YIn5N6 (P2/m)

YIn5N6 was built from YSc5N6 (P2/m; itself made from ScN by substitution) by replacing Sc by In.

Method
We optimised the atoms and lattice with plane-wave PBEsol in VASP, keeping the symmetry. We then ran the hybrid HSE06 (VASP) on the result. For comparison we relaxed it with the machine-learned potential PET-OMAD-S.

Computing times, on virtual CPUs of a shared server
Method | k-points | One run
PBEsol (VASP) | 5×8×3 | 3.4 min on 2 CPUs
MS2 (VASP) | 5×8×3 | 6.4 min on 4 CPUs
HSE06 (VASP) | 3×5×2 | 12 min on 12 CPUs
PET-OMAD-S | n/a | under 1 s on 1 CPU
One run is the wall time to compute the 12-atom cell from scratch, at fixed geometry with those k-points, plus any analysis of its bands, orbitals and charges, which differs between methods.

Structure
Monoclinic, P2/m (No. 10), with a = 5.723 Å, b = 3.335 Å, c = 8.089 Å, β = 90.1°
N 2m (0.659, 0, 0.170), 1c (0, 0, 1/2), 2n (0.167, 1/2, 0.170), 1h (1/2, 1/2, 1/2)
In 2m (1/3, 0, 0.332), 1e (1/2, 1/2, 0), 2n (0.170, 1/2, 0.663)
Y 1a (0, 0, 0)

Y has 6 N at 2.36 to 2.38 Å; In has 6 N at 2.28 to 2.36 Å.

Stability
At 0 K, PET-OMAD-S finds no imaginary vibration in a supercell of 24 atoms.

Properties
Property | Method and value
Band gap (eV) | PBEsol gives 0.00, HSE06 gives 0.96
Formation energy (eV/atom) | PBEsol gives −0.206, PET-OMAD-S gives −0.191
Volume per atom (Å³) | PBEsol gives 12.87, PET-OMAD-S gives 12.87
Bulk modulus (GPa) | PET-OMAD-S gives 161

It has no band gap in PBEsol.